Relaxed structures from a DFT study of Cl on Si's site in Si (Fd-3m)

They can include metastable forms and reference structures, such as a clean host or a free molecule. Learned potentials proposed many of the starting structures, and made any amorphous part.

A periodic cell (ClSi53, charge +3), relaxed in r2SCAN:
54
Lattice="8.1665 -8.1665 0 8.1665 0 8.1665 0 -8.1665 8.1665" pbc="T T T"
Si 4.761 -3.396 2.07
Si 7.264 -5.909 2.282
Si 2.273 -0.912 2.299
Si 8.775 -10.234 3.431
Si 6.096 -7.563 3.435
Si 3.39 -4.776 3.384
Si 2.074 -3.394 4.744
Si 7.464 -3.404 4.747
Si 4.763 -0.706 4.747
Si 7.486 -8.85 4.813
Si 4.768 -6.095 4.75
Si 10.209 -6.127 4.807
Si 8.811 -12.897 6.083
Si 6.119 -10.222 6.147
Si 11.562 -10.194 6.122
Si 3.43 -7.536 6.091
Si 8.847 -7.484 6.144
Si 6.138 -4.769 6.123
Si 2.167 -5.998 7.328
Si 7.332 -0.829 7.311
Si 4.767 -3.397 7.445
Si 7.508 -11.55 7.495
Si 4.793 -8.831 7.495
Si 10.208 -8.844 7.478
Si 7.488 -6.123 7.479
Si 12.91 -6.144 7.5
Si 10.193 -3.427 7.497
Cl 8.847 -15.569 8.532
Si 6.098 -12.9 8.808
Si 3.424 -10.225 8.803
Si 8.855 -10.191 8.848
Si 6.144 -7.478 8.849
Si 11.588 -12.915 8.894
Si 14.277 -10.223 8.908
Si 11.552 -7.494 8.851
Si 8.841 -4.781 8.851
Si 10.213 -11.535 10.194
Si 12.889 -8.854 10.204
Si 7.497 -8.838 10.19
Si 4.802 -6.121 10.197
Si 10.202 -6.132 10.192
Si 7.483 -3.443 10.203
Si 11.598 -15.583 11.595
Si 8.92 -12.904 11.597
Si 14.278 -12.921 11.595
Si 6.141 -10.192 11.551
Si 11.577 -10.225 11.593
Si 8.846 -7.484 11.551
Si 10.202 -8.838 12.891
Si 7.497 -6.129 12.896
Si 12.928 -11.572 12.952
Si 14.262 -15.606 14.25
Si 11.576 -12.928 14.316
Si 8.899 -10.234 14.255

A periodic cell (ClSi53, charge +1), relaxed in r2SCAN:
54
Lattice="8.1665 -8.1665 0 8.1665 0 8.1665 0 -8.1665 8.1665" pbc="T T T"
Si 4.754 -3.412 2.045
Si 7.303 -5.94 2.204
Si 2.225 -0.867 2.205
Si 8.818 -10.235 3.417
Si 6.098 -7.513 3.416
Si 3.39 -4.777 3.395
Si 7.478 -8.852 4.76
Si 4.749 -6.126 4.759
Si 10.203 -6.13 4.761
Si 2.042 -3.415 4.757
Si 7.461 -3.406 4.751
Si 4.762 -0.701 4.753
Si 8.808 -12.925 6.1
Si 6.118 -10.213 6.121
Si 11.558 -10.213 6.12
Si 3.404 -7.525 6.103
Si 8.841 -7.492 6.118
Si 6.118 -4.774 6.12
Si 7.322 -0.851 7.29
Si 2.129 -6.034 7.353
Si 7.477 -11.565 7.477
Si 4.767 -8.854 7.479
Si 10.2 -8.851 7.472
Si 7.48 -6.132 7.471
Si 12.916 -6.135 7.482
Si 4.747 -3.418 7.467
Si 10.199 -3.42 7.48
Cl 8.954 -15.538 8.643
Si 6.101 -12.919 8.819
Si 3.411 -10.232 8.817
Si 8.842 -10.21 8.836
Si 6.124 -7.49 8.837
Si 11.555 -7.493 8.841
Si 8.838 -4.777 8.839
Si 11.567 -12.933 8.882
Si 14.268 -10.232 8.88
Si 10.197 -11.558 10.203
Si 7.478 -8.856 10.186
Si 12.907 -8.847 10.201
Si 4.775 -6.137 10.203
Si 10.201 -6.13 10.192
Si 7.485 -3.426 10.202
Si 8.839 -7.495 11.542
Si 11.585 -15.638 11.583
Si 8.863 -12.914 11.584
Si 14.281 -12.932 11.574
Si 6.122 -10.209 11.553
Si 11.567 -10.219 11.573
Si 12.923 -11.576 12.931
Si 10.194 -8.85 12.897
Si 7.485 -6.139 12.896
Si 14.272 -15.632 14.264
Si 11.564 -12.939 14.292
Si 8.868 -10.233 14.263

A periodic cell (ClSi53, charge -1), relaxed in r2SCAN:
54
Lattice="8.1665 -8.1665 0 8.1665 0 8.1665 0 -8.1665 8.1665" pbc="T T T"
Cl 8.828 -7.499 1.928
Si 4.755 -3.392 2.044
Si 7.231 -5.872 2.286
Si 2.275 -0.914 2.289
Si 3.388 -4.764 3.398
Si 8.857 -10.303 3.475
Si 6.018 -7.461 3.471
Si 7.484 -8.835 4.733
Si 10.197 -6.121 4.726
Si 4.691 -6.102 4.818
Si 2.049 -3.465 4.821
Si 7.464 -3.327 4.813
Si 4.822 -0.687 4.815
Si 8.812 -13.001 6.114
Si 6.113 -10.207 6.079
Si 11.588 -10.226 6.142
Si 3.319 -7.505 6.11
Si 8.842 -7.477 6.103
Si 6.094 -4.729 6.141
Si 7.482 -11.568 7.435
Si 4.749 -8.837 7.433
Si 1.711 -6.442 7.448
Si 12.932 -6.117 7.43
Si 10.2 -3.383 7.431
Si 10.207 -8.842 7.456
Si 7.475 -6.112 7.455
Si 4.761 -3.392 7.556
Si 11.406 -13.081 8.717
Si 14.446 -10.039 8.718
Si 6.087 -12.892 8.806
Si 3.422 -10.225 8.808
Si 8.834 -10.21 8.811
Si 6.107 -7.486 8.81
Si 11.573 -7.465 8.809
Si 8.851 -4.745 8.808
Si 10.188 -11.611 10.129
Si 12.975 -8.816 10.13
Si 4.709 -6.131 10.13
Si 7.502 -3.343 10.13
Si 7.476 -8.843 10.164
Si 10.207 -6.11 10.166
Si 11.589 -10.221 11.449
Si 14.263 -12.894 11.45
Si 8.84 -7.477 11.52
Si 11.664 -15.66 11.631
Si 8.825 -12.824 11.63
Si 6.126 -10.189 11.56
Si 10.235 -8.869 12.818
Si 7.448 -6.082 12.819
Si 12.923 -11.56 12.853
Si 11.565 -12.916 14.243
Si 14.361 -15.617 14.272
Si 8.867 -10.121 14.274
Si 7.8 -8.515 15.608

A periodic cell (ClSi53, charge -1, atomic moments summing to 0.7 μB), relaxed in r2SCAN:
54
Lattice="8.1665 -8.1665 0 8.1665 0 8.1665 0 -8.1665 8.1665" pbc="T T T"
Cl 8.885 -7.452 1.496
Si 4.769 -3.396 2.036
Si 7.291 -5.905 2.173
Si 2.258 -0.877 2.174
Si 8.878 -10.244 3.428
Si 6.09 -7.453 3.427
Si 3.412 -4.754 3.416
Si 7.505 -8.827 4.717
Si 10.203 -6.13 4.713
Si 4.75 -6.117 4.787
Si 2.049 -3.416 4.789
Si 7.493 -3.367 4.789
Si 4.798 -0.673 4.789
Si 8.845 -12.941 6.125
Si 6.141 -10.19 6.092
Si 11.587 -10.209 6.138
Si 3.39 -7.486 6.126
Si 8.855 -7.477 6.109
Si 6.123 -4.746 6.137
Si 2.084 -6.079 7.404
Si 7.489 -0.68 7.429
Si 7.487 -11.556 7.456
Si 4.774 -8.845 7.457
Si 10.214 -8.838 7.47
Si 7.494 -6.118 7.471
Si 12.934 -6.113 7.454
Si 4.775 -3.393 7.512
Si 10.219 -3.401 7.454
Si 6.095 -12.887 8.813
Si 11.559 -12.94 8.829
Si 3.443 -10.238 8.813
Si 8.844 -10.201 8.834
Si 14.326 -10.172 8.823
Si 6.132 -7.489 8.834
Si 11.578 -7.469 8.834
Si 8.864 -4.755 8.835
Si 10.2 -11.57 10.186
Si 7.487 -8.845 10.2
Si 12.95 -8.824 10.186
Si 4.762 -6.133 10.186
Si 10.223 -6.11 10.2
Si 7.507 -3.384 10.185
Si 14.298 -12.922 11.539
Si 11.578 -10.2 11.538
Si 11.625 -15.673 11.596
Si 8.828 -12.874 11.596
Si 6.129 -10.203 11.578
Si 8.855 -7.478 11.559
Si 12.937 -11.562 12.9
Si 10.219 -8.847 12.906
Si 7.485 -6.114 12.906
Si 14.322 -15.646 14.299
Si 11.565 -12.934 14.256
Si 8.855 -10.177 14.298

A periodic cell (ClSi53, charge -3), relaxed in r2SCAN:
54
Lattice="8.1665 -8.1665 0 8.1665 0 8.1665 0 -8.1665 8.1665" pbc="T T T"
Cl 8.862 -7.484 1.973
Si 4.759 -3.396 2.003
Si 7.228 -5.865 2.246
Si 2.317 -0.956 2.263
Si 6.03 -7.456 3.448
Si 3.406 -4.759 3.393
Si 8.872 -10.304 3.454
Si 7.49 -8.842 4.683
Si 10.203 -6.13 4.68
Si 4.702 -6.125 4.808
Si 2.039 -3.465 4.812
Si 7.486 -3.339 4.81
Si 4.83 -0.678 4.816
Si 8.869 -13.026 6.128
Si 6.132 -10.2 6.066
Si 11.6 -10.24 6.138
Si 3.305 -7.464 6.124
Si 8.847 -7.486 6.075
Si 6.091 -4.732 6.136
Si 7.492 -11.585 7.408
Si 4.746 -8.839 7.406
Si 10.212 -8.849 7.439
Si 7.482 -6.12 7.437
Si 12.951 -6.125 7.409
Si 10.202 -3.384 7.406
Si 1.711 -6.453 7.527
Si 7.827 -0.345 7.536
Si 4.762 -3.403 7.569
Si 11.406 -13.09 8.666
Si 14.457 -10.044 8.664
Si 6.108 -12.908 8.789
Si 3.418 -10.223 8.78
Si 8.836 -10.223 8.799
Si 6.109 -7.496 8.799
Si 11.586 -7.472 8.799
Si 8.858 -4.747 8.799
Si 10.2 -11.629 10.116
Si 12.994 -8.836 10.115
Si 4.702 -6.133 10.116
Si 7.495 -3.339 10.116
Si 7.476 -8.856 10.16
Si 10.218 -6.114 10.159
Si 14.277 -12.914 11.448
Si 11.586 -10.221 11.448
Si 8.847 -7.484 11.521
Si 11.669 -15.683 11.619
Si 8.817 -12.835 11.617
Si 6.12 -10.208 11.56
Si 12.931 -11.567 12.847
Si 10.233 -8.872 12.845
Si 7.46 -6.098 12.847
Si 11.563 -12.936 14.229
Si 14.392 -15.671 14.3
Si 8.823 -10.11 14.296

A periodic cell (ClSi53, charge -2, atomic moments summing to 0.3 μB), relaxed in r2SCAN:
54
Lattice="8.1665 -8.1665 0 8.1665 0 8.1665 0 -8.1665 8.1665" pbc="T T T"
Cl 8.838 -7.486 1.956
Si 4.754 -3.393 2.028
Si 7.223 -5.862 2.266
Si 2.286 -0.925 2.27
Si 3.392 -4.76 3.401
Si 8.862 -10.3 3.465
Si 6.02 -7.454 3.462
Si 7.484 -8.834 4.713
Si 10.195 -6.122 4.707
Si 4.692 -6.113 4.819
Si 2.038 -3.461 4.821
Si 7.475 -3.33 4.817
Si 4.822 -0.676 4.817
Si 8.842 -13.014 6.127
Si 6.118 -10.2 6.076
Si 11.593 -10.23 6.143
Si 3.304 -7.477 6.124
Si 8.841 -7.478 6.095
Si 6.088 -4.726 6.142
Si 7.486 -11.575 7.423
Si 4.741 -8.833 7.423
Si 12.938 -6.119 7.42
Si 10.196 -3.38 7.422
Si 10.208 -8.843 7.451
Si 1.704 -6.447 7.505
Si 7.475 -6.111 7.451
Si 7.812 -0.341 7.502
Si 4.759 -3.393 7.57
Si 11.403 -13.082 8.689
Si 14.448 -10.036 8.688
Si 6.091 -12.894 8.798
Si 3.418 -10.224 8.799
Si 8.829 -10.212 8.809
Si 6.106 -7.489 8.808
Si 11.578 -7.465 8.808
Si 8.851 -4.741 8.809
Si 10.192 -11.616 10.122
Si 12.983 -8.824 10.125
Si 4.702 -6.127 10.123
Si 7.492 -3.335 10.125
Si 7.473 -8.845 10.169
Si 10.209 -6.109 10.167
Si 14.267 -12.902 11.451
Si 11.583 -10.217 11.451
Si 8.841 -7.477 11.529
Si 11.662 -15.667 11.624
Si 8.818 -12.825 11.623
Si 6.121 -10.197 11.566
Si 10.231 -8.868 12.839
Si 7.45 -6.087 12.84
Si 12.925 -11.559 12.851
Si 11.561 -12.921 14.237
Si 14.375 -15.646 14.292
Si 8.837 -10.11 14.292

A periodic cell (ClSi53, atomic moments summing to 0.4 μB), relaxed in r2SCAN:
54
Lattice="8.1665 -8.1665 0 8.1665 0 8.1665 0 -8.1665 8.1665" pbc="T T T"
Si 4.763 -3.404 2.011
Si 7.324 -5.953 2.165
Si 2.214 -0.848 2.168
Si 8.844 -10.237 3.392
Si 6.097 -7.488 3.392
Si 3.401 -4.766 3.379
Si 7.492 -8.841 4.72
Si 4.755 -6.124 4.742
Si 10.2 -6.132 4.727
Si 2.042 -3.412 4.742
Si 7.485 -3.388 4.751
Si 4.778 -0.681 4.751
Si 8.834 -12.926 6.081
Si 6.125 -10.207 6.089
Si 11.573 -10.215 6.108
Si 3.408 -7.499 6.082
Si 8.844 -7.488 6.099
Si 6.117 -4.76 6.107
Si 2.183 -5.983 7.283
Si 7.361 -0.807 7.307
Si 7.486 -11.565 7.45
Si 10.207 -8.85 7.452
Si 4.767 -8.846 7.451
Si 7.482 -6.126 7.451
Si 12.924 -6.13 7.456
Si 4.76 -3.406 7.478
Si 10.202 -3.41 7.457
Si 6.108 -12.914 8.805
Si 11.572 -12.927 8.822
Si 3.419 -10.227 8.804
Si 8.841 -10.205 8.819
Si 14.286 -10.213 8.822
Si 6.129 -7.492 8.819
Si 11.562 -7.487 8.82
Si 8.845 -4.772 8.821
Cl 8.899 -15.594 9.417
Si 10.201 -11.569 10.169
Si 7.48 -8.853 10.181
Si 12.93 -8.843 10.168
Si 4.764 -6.133 10.168
Si 10.207 -6.127 10.18
Si 7.49 -3.403 10.168
Si 14.287 -12.929 11.533
Si 11.571 -10.212 11.534
Si 8.843 -7.489 11.537
Si 11.605 -15.655 11.571
Si 8.845 -12.893 11.572
Si 6.123 -10.21 11.55
Si 12.928 -11.572 12.895
Si 10.211 -8.849 12.885
Si 7.483 -6.123 12.886
Si 14.293 -15.639 14.259
Si 11.565 -12.934 14.262
Si 8.863 -10.206 14.258

A periodic cell (ClSi53, atomic moments summing to 1.1 μB), relaxed in r2SCAN:
54
Lattice="8.1665 -8.1665 0 8.1665 0 8.1665 0 -8.1665 8.1665" pbc="T T T"
Si 4.765 -3.402 2.016
Si 7.324 -5.963 2.147
Si 2.204 -0.844 2.147
Si 8.844 -10.24 3.406
Si 6.091 -7.488 3.406
Si 3.403 -4.764 3.386
Si 7.493 -8.838 4.723
Si 10.2 -6.134 4.72
Si 2.045 -3.411 4.75
Si 4.754 -6.121 4.751
Si 7.484 -3.391 4.751
Si 4.776 -0.682 4.752
Si 8.83 -12.926 6.081
Si 6.127 -10.205 6.089
Si 11.575 -10.213 6.112
Si 3.404 -7.502 6.084
Si 8.847 -7.486 6.101
Si 6.12 -4.758 6.113
Si 2.144 -6.019 7.309
Si 7.391 -0.779 7.314
Si 7.487 -11.562 7.447
Si 4.769 -8.845 7.447
Si 12.926 -6.125 7.448
Si 10.209 -3.409 7.447
Si 10.209 -8.847 7.454
Si 7.486 -6.124 7.454
Si 4.765 -3.401 7.477
Si 6.1 -12.904 8.797
Si 11.564 -12.936 8.812
Si 3.429 -10.234 8.797
Si 8.843 -10.207 8.82
Si 14.3 -10.199 8.816
Si 6.126 -7.49 8.819
Si 11.569 -7.481 8.819
Si 8.851 -4.764 8.819
Cl 8.848 -15.65 9.488
Si 10.202 -11.575 10.165
Si 7.483 -8.85 10.178
Si 12.936 -8.839 10.166
Si 4.758 -6.132 10.165
Si 10.213 -6.12 10.177
Si 7.493 -3.397 10.167
Si 14.287 -12.927 11.526
Si 11.572 -10.212 11.525
Si 8.848 -7.485 11.534
Si 11.603 -15.653 11.571
Si 8.848 -12.898 11.571
Si 6.126 -10.207 11.553
Si 12.93 -11.569 12.89
Si 10.213 -8.85 12.879
Si 7.484 -6.12 12.879
Si 8.866 -10.21 14.249
Si 14.292 -15.634 14.25
Si 11.566 -12.936 14.254

A periodic cell (ClSi53, charge +2, atomic moments summing to 0.4 μB), relaxed in r2SCAN:
54
Lattice="8.1665 -8.1665 0 8.1665 0 8.1665 0 -8.1665 8.1665" pbc="T T T"
Si 4.766 -3.4 2.063
Si 7.278 -5.915 2.254
Si 2.258 -0.894 2.26
Si 8.799 -10.234 3.433
Si 6.097 -7.534 3.434
Si 3.395 -4.772 3.395
Si 7.486 -8.847 4.793
Si 4.763 -6.105 4.76
Si 10.207 -6.125 4.789
Si 2.061 -3.402 4.758
Si 7.468 -3.397 4.76
Si 4.769 -0.696 4.759
Si 8.811 -12.908 6.094
Si 6.119 -10.214 6.136
Si 11.566 -10.201 6.126
Si 3.423 -7.525 6.097
Si 8.848 -7.485 6.137
Si 6.131 -4.766 6.127
Si 2.148 -6.016 7.337
Si 7.354 -0.812 7.315
Si 7.497 -11.551 7.488
Si 4.783 -8.837 7.49
Si 10.209 -8.845 7.479
Si 7.488 -6.123 7.479
Si 12.915 -6.133 7.493
Si 4.763 -3.402 7.463
Si 10.2 -3.418 7.492
Cl 8.873 -15.604 8.559
Si 6.106 -12.906 8.814
Si 3.426 -10.227 8.812
Si 8.853 -10.197 8.845
Si 6.138 -7.48 8.846
Si 11.558 -7.49 8.848
Si 8.843 -4.774 8.848
Si 11.574 -12.926 8.893
Si 14.283 -10.215 8.899
Si 10.205 -11.545 10.203
Si 7.49 -8.844 10.192
Si 12.903 -8.844 10.207
Si 4.79 -6.128 10.203
Si 10.209 -6.124 10.194
Si 7.489 -3.429 10.206
Si 8.848 -7.485 11.546
Si 11.598 -15.607 11.599
Si 8.892 -12.902 11.6
Si 14.281 -12.922 11.583
Si 6.138 -10.195 11.56
Si 11.576 -10.22 11.584
Si 12.928 -11.572 12.943
Si 10.204 -8.839 12.894
Si 7.495 -6.129 12.894
Si 14.272 -15.61 14.261
Si 11.572 -12.929 14.305
Si 8.89 -10.227 14.262

A periodic cell (ClSi53, charge +3), relaxed in r2SCAN:
54
Lattice="8.1665 -8.1665 0 8.1665 0 8.1665 0 -8.1665 8.1665" pbc="T T T"
Si 4.75 -3.404 2.05
Si 7.317 -5.974 2.156
Si 2.287 -0.947 2.303
Si 8.771 -10.24 3.414
Si 6.088 -7.549 3.401
Si 3.379 -4.781 3.369
Si 4.754 -6.106 4.737
Si 2.062 -3.405 4.733
Si 7.45 -3.412 4.737
Si 4.75 -0.718 4.735
Si 7.472 -8.846 4.78
Si 10.187 -6.133 4.777
Si 8.792 -12.89 6.067
Si 6.104 -10.214 6.119
Si 11.545 -10.202 6.112
Si 3.401 -7.532 6.097
Si 8.83 -7.489 6.125
Si 6.118 -4.775 6.11
Si 2.165 -5.953 7.315
Si 7.277 -0.848 7.302
Si 4.75 -3.406 7.434
Si 7.482 -11.546 7.475
Si 4.776 -8.835 7.48
Si 10.19 -8.847 7.465
Si 7.471 -6.128 7.464
Si 12.888 -6.139 7.478
Si 10.177 -3.432 7.483
Cl 8.696 -15.457 8.63
Si 6.074 -12.898 8.785
Si 3.408 -10.231 8.787
Si 8.838 -10.197 8.832
Si 6.128 -7.484 8.834
Si 11.538 -7.497 8.834
Si 8.825 -4.787 8.835
Si 11.575 -12.908 8.892
Si 14.247 -10.237 8.902
Si 10.193 -11.537 10.191
Si 12.873 -8.854 10.195
Si 7.48 -8.843 10.179
Si 4.786 -6.128 10.187
Si 10.187 -6.136 10.181
Si 7.47 -3.447 10.191
Si 6.125 -10.2 11.537
Si 8.833 -7.491 11.54
Si 11.583 -15.599 11.578
Si 8.888 -12.914 11.569
Si 14.266 -12.929 11.582
Si 11.553 -10.218 11.583
Si 12.909 -11.573 12.933
Si 10.181 -8.839 12.896
Si 7.482 -6.139 12.89
Si 14.237 -15.615 14.237
Si 11.551 -12.932 14.288
Si 8.874 -10.23 14.26

A periodic cell (ClSi53, charge +1), relaxed in r2SCAN:
54
Lattice="8.1665 -8.1665 0 8.1665 0 8.1665 0 -8.1665 8.1665" pbc="T T T"
Si 4.757 -3.409 2.066
Si 7.303 -5.959 2.223
Si 2.208 -0.865 2.222
Si 8.814 -10.238 3.44
Si 6.094 -7.52 3.442
Si 3.39 -4.777 3.413
Si 7.474 -8.859 4.787
Si 4.75 -6.124 4.777
Si 10.2 -6.133 4.783
Si 2.044 -3.415 4.776
Si 7.466 -3.403 4.777
Si 4.764 -0.698 4.777
Si 8.802 -12.923 6.112
Si 6.111 -10.221 6.145
Si 11.559 -10.213 6.141
Si 3.407 -7.53 6.115
Si 8.838 -7.495 6.14
Si 6.119 -4.773 6.141
Si 2.142 -6.02 7.342
Si 7.36 -0.808 7.334
Si 7.475 -11.571 7.5
Si 4.762 -8.857 7.501
Si 10.199 -8.854 7.492
Si 7.479 -6.133 7.492
Si 12.917 -6.134 7.501
Si 4.754 -3.412 7.49
Si 10.2 -3.417 7.5
Cl 8.858 -15.623 8.614
Si 6.104 -12.926 8.846
Si 3.406 -10.229 8.844
Si 11.562 -12.937 8.901
Si 8.839 -10.213 8.855
Si 14.279 -10.22 8.9
Si 6.121 -7.493 8.855
Si 11.556 -7.496 8.857
Si 8.836 -4.776 8.856
Si 10.188 -11.566 10.222
Si 7.476 -8.857 10.204
Si 12.905 -8.85 10.223
Si 4.767 -6.145 10.222
Si 10.204 -6.128 10.206
Si 7.483 -3.427 10.222
Si 11.579 -15.644 11.607
Si 8.856 -12.92 11.607
Si 14.273 -12.934 11.588
Si 6.124 -10.208 11.578
Si 11.564 -10.226 11.588
Si 8.839 -7.493 11.555
Si 10.194 -8.85 12.908
Si 7.481 -6.138 12.908
Si 12.919 -11.581 12.95
Si 14.272 -15.628 14.283
Si 11.56 -12.941 14.313
Si 8.873 -10.228 14.282

A periodic cell (ClSi53, atomic moments summing to 0.4 μB), relaxed in r2SCAN:
54
Lattice="8.1665 -8.1665 0 8.1665 0 8.1665 0 -8.1665 8.1665" pbc="T T T"
Si 4.779 -3.412 2.007
Si 7.339 -5.951 2.139
Si 2.231 -0.855 2.136
Si 8.856 -10.236 3.371
Si 6.123 -7.5 3.373
Si 3.415 -4.774 3.371
Si 7.503 -8.856 4.712
Si 4.773 -6.129 4.733
Si 10.217 -6.139 4.701
Si 2.062 -3.416 4.732
Si 7.497 -3.394 4.739
Si 4.792 -0.691 4.735
Si 8.842 -12.939 6.08
Si 6.139 -10.217 6.082
Si 11.588 -10.217 6.095
Si 3.416 -7.513 6.084
Si 8.861 -7.493 6.08
Si 6.137 -4.768 6.096
Si 2.193 -5.99 7.304
Si 7.408 -0.783 7.326
Si 7.496 -11.573 7.442
Si 4.783 -8.862 7.443
Si 10.222 -8.854 7.438
Si 7.502 -6.133 7.439
Si 12.939 -6.137 7.435
Si 10.221 -3.419 7.435
Si 4.789 -3.399 7.455
Si 6.114 -12.922 8.789
Si 11.609 -12.913 8.814
Si 3.434 -10.244 8.79
Si 8.859 -10.213 8.805
Si 14.312 -10.209 8.816
Si 6.142 -7.496 8.805
Si 11.582 -7.494 8.807
Si 8.864 -4.775 8.808
Cl 9.092 -15.406 9.209
Si 10.22 -11.573 10.16
Si 7.499 -8.856 10.164
Si 12.944 -8.852 10.161
Si 4.781 -6.137 10.16
Si 10.226 -6.132 10.164
Si 7.503 -3.412 10.159
Si 14.308 -12.94 11.527
Si 6.142 -10.214 11.536
Si 11.583 -10.214 11.529
Si 8.863 -7.494 11.525
Si 11.619 -15.663 11.552
Si 8.862 -12.897 11.558
Si 12.945 -11.579 12.882
Si 10.22 -8.856 12.879
Si 7.499 -6.137 12.878
Si 14.307 -15.654 14.249
Si 11.579 -12.945 14.241
Si 8.871 -10.214 14.25

A periodic cell (ClSi53, charge -1), relaxed in r2SCAN:
54
Lattice="8.1665 -8.1665 0 8.1665 0 8.1665 0 -8.1665 8.1665" pbc="T T T"
Cl 8.99 -7.399 1.923
Si 4.756 -3.396 2.043
Si 7.23 -5.878 2.279
Si 2.281 -0.921 2.291
Si 6.037 -7.488 3.446
Si 3.396 -4.78 3.389
Si 8.859 -10.317 3.462
Si 7.491 -8.852 4.728
Si 10.206 -6.14 4.732
Si 4.713 -6.118 4.797
Si 2.061 -3.474 4.811
Si 7.476 -3.34 4.82
Si 4.846 -0.701 4.829
Si 8.818 -13.012 6.1
Si 6.119 -10.226 6.073
Si 11.598 -10.242 6.141
Si 3.333 -7.52 6.09
Si 8.848 -7.497 6.102
Si 6.103 -4.749 6.137
Si 7.488 -11.587 7.431
Si 4.757 -8.85 7.423
Si 1.722 -6.46 7.429
Si 12.938 -6.131 7.435
Si 10.205 -3.394 7.432
Si 10.214 -8.861 7.455
Si 7.485 -6.128 7.453
Si 4.763 -3.418 7.552
Si 11.411 -13.105 8.712
Si 14.453 -10.059 8.712
Si 6.085 -12.897 8.807
Si 3.425 -10.23 8.804
Si 8.836 -10.227 8.808
Si 6.116 -7.504 8.805
Si 11.581 -7.487 8.81
Si 8.858 -4.76 8.808
Si 10.184 -11.639 10.122
Si 12.977 -8.849 10.127
Si 4.714 -6.157 10.129
Si 7.501 -3.363 10.127
Si 7.48 -8.861 10.163
Si 10.213 -6.13 10.163
Si 14.264 -12.915 11.448
Si 11.586 -10.251 11.443
Si 8.846 -7.496 11.518
Si 11.684 -15.682 11.65
Si 8.828 -12.844 11.637
Si 6.136 -10.205 11.566
Si 10.242 -8.891 12.812
Si 7.452 -6.101 12.815
Si 12.926 -11.58 12.851
Si 11.57 -12.931 14.248
Si 14.377 -15.627 14.286
Si 8.872 -10.129 14.281
Si 7.826 -8.512 15.62

A periodic cell (ClSi127, charge -1), relaxed in r2SCAN:
128
Lattice="10.8887 -10.8887 0 10.8887 0 10.8887 0 -10.8887 10.8887" pbc="T T T"
Cl 11.563 -10.224 1.882
Si 7.489 -6.128 2.064
Si 4.76 -3.398 2.065
Si 9.961 -8.6 2.327
Si 2.286 -0.926 2.329
Si 6.126 -7.483 3.436
Si 3.407 -4.765 3.436
Si 11.591 -13.022 3.517
Si 8.759 -10.188 3.514
Si 10.217 -11.562 4.786
Si 12.924 -8.855 4.783
Si 4.767 -6.123 4.789
Si 7.486 -3.404 4.788
Si 7.432 -8.831 4.855
Si 10.192 -6.072 4.854
Si 2.059 -3.46 4.858
Si 4.819 -0.698 4.855
Si 8.85 -12.928 6.141
Si 3.399 -7.491 6.146
Si 11.565 -15.694 6.187
Si 14.308 -12.947 6.187
Si 6.086 -10.213 6.185
Si 11.57 -10.208 6.161
Si 8.832 -7.471 6.186
Si 6.127 -4.763 6.163
Si 10.204 -14.294 7.507
Si 7.484 -11.574 7.506
Si 12.934 -11.572 7.518
Si 4.728 -8.854 7.53
Si 10.206 -8.844 7.518
Si 15.655 -8.842 7.506
Si 2.035 -6.162 7.532
Si 7.473 -6.111 7.549
Si 12.936 -6.123 7.506
Si 4.779 -3.417 7.55
Si 10.216 -3.366 7.531
Si 7.523 -0.674 7.531
Si 11.549 -18.427 8.843
Si 3.352 -10.228 8.842
Si 8.838 -15.658 8.863
Si 14.291 -15.687 8.888
Si 6.119 -12.94 8.863
Si 11.569 -12.938 8.874
Si 17.047 -12.928 8.888
Si 8.841 -10.21 8.874
Si 14.299 -10.206 8.874
Si 6.092 -7.488 8.888
Si 11.572 -7.48 8.874
Si 8.85 -4.731 8.888
Si 10.219 -17.025 10.197
Si 7.477 -14.3 10.228
Si 12.931 -14.306 10.227
Si 4.752 -11.559 10.197
Si 10.204 -11.575 10.228
Si 15.667 -11.568 10.227
Si 1.773 -9.117 10.16
Si 18.388 -8.855 10.197
Si 7.473 -8.847 10.227
Si 12.936 -8.842 10.228
Si 10.21 -6.111 10.227
Si 15.661 -6.116 10.227
Si 12.923 -3.389 10.197
Si 10.473 -0.416 10.155
Si 4.697 -6.193 10.276
Si 7.556 -3.334 10.274
Si 14.121 -18.546 11.507
Si 19.905 -12.762 11.506
Si 8.825 -18.351 11.554
Si 6.123 -15.653 11.613
Si 11.559 -15.668 11.582
Si 17.015 -15.652 11.564
Si 3.425 -12.95 11.556
Si 8.84 -12.938 11.59
Si 14.299 -12.937 11.58
Si 6.11 -10.22 11.582
Si 11.569 -10.209 11.586
Si 17.03 -10.196 11.581
Si 8.841 -7.479 11.58
Si 14.3 -7.479 11.59
Si 11.582 -4.748 11.582
Si 12.908 -17.067 12.909
Si 10.202 -14.303 12.943
Si 15.662 -14.299 12.936
Si 7.475 -11.576 12.943
Si 12.935 -11.575 12.937
Si 18.428 -11.545 12.91
Si 4.712 -8.87 12.91
Si 10.204 -8.842 12.937
Si 15.665 -8.84 12.943
Si 7.479 -6.116 12.936
Si 12.938 -6.113 12.943
Si 10.233 -3.35 12.91
Si 16.98 -18.385 14.266
Si 8.845 -15.653 14.323
Si 14.281 -15.688 14.265
Si 19.748 -15.618 14.267
Si 6.126 -12.933 14.324
Si 11.567 -12.937 14.296
Si 17.049 -12.919 14.267
Si 8.842 -10.211 14.296
Si 14.297 -10.206 14.295
Si 11.572 -7.481 14.296
Si 14.382 -21.119 14.401
Si 11.55 -18.288 14.399
Si 15.645 -17.022 15.648
Si 12.93 -14.319 15.634
Si 18.384 -14.283 15.649
Si 15.679 -11.568 15.635
Si 7.46 -8.848 15.635
Si 10.21 -6.099 15.635
Si 10.206 -11.572 15.653
Si 12.935 -8.843 15.654
Si 14.289 -18.377 17.028
Si 19.713 -18.352 16.966
Si 17.014 -15.652 17.006
Si 14.314 -12.953 16.966
Si 8.854 -12.925 17.035
Si 11.57 -10.208 17.008
Si 17.053 -21.093 17.075
Si 11.574 -15.614 17.074
Si 12.961 -11.597 18.315
Si 10.181 -8.816 18.315
Si 18.373 -17.011 18.368
Si 15.655 -14.294 18.368
Si 19.788 -21.074 19.729
Si 11.593 -12.878 19.73
Si 17.019 -18.365 19.751
Si 14.3 -15.647 19.75
